YSc3AlInAs6 (Pmm2)

This crystal was derived from YSc3In2N6 (Pmm2; itself made from ScN by substitution) by replacing 50% of the In by Al in an ordered pattern, then replacing N by As.

The geometry is from PBEsol (VASP, 520 eV cutoff) under symmetry constraints. Values from the machine-learned potential SevenNet-l3i5 follow a separate relaxation.

Computing times, on virtual CPUs of a shared server
Method | k-points | One run
PBEsol (VASP) | 9×6×3 | 3 min on 4 CPUs
revTPSS (VASP) | 9×6×3 | 5.5 min on 6 CPUs
SevenNet-l3i5 | n/a | under 1 s on 1 CPU
One run is the wall time to compute the 12-atom cell from scratch, at fixed geometry with those k-points, plus any analysis of its bands, orbitals and charges, which differs between methods.

The density of states is a broadened average over interpolated bands, and can be 20% or more from the value at the Fermi level itself.

The crystal is orthorhombic (Pmm2). Its primitive cell in extended XYZ format, in Å:
12
Lattice="3.8944 0 0 0 5.5378 0 0 0 11.6703" pbc="T T T"
As 0 2.769 7.918
As 1.947 0 5.888
As 0 2.769 3.928
As 1.947 0 1.961
As 0 2.769 11.592
As 1.947 0 9.577
Sc 0 0 7.744
Sc 1.947 2.769 5.906
Sc 1.947 2.769 1.943
Y 0 0 11.586
Al 1.947 2.769 9.744
In 0 0 3.904

Property | PBEsol | SevenNet-l3i5
Formation energy (eV/atom) | −0.878 | −0.903
Volume per atom (Å³) | 20.97 | 21.80
Bulk modulus (GPa) | n/a | 75
Density of states within 0.4 eV of E_F (states/eV per atom) | 0.24 | n/a

It has no band gap in PBEsol, and the states at the Fermi level are mainly Sc d and As p.

At 0 K, SevenNet-l3i5 finds it unstable, with imaginary vibration in a supercell of 48 atoms (down to 33i cm⁻¹).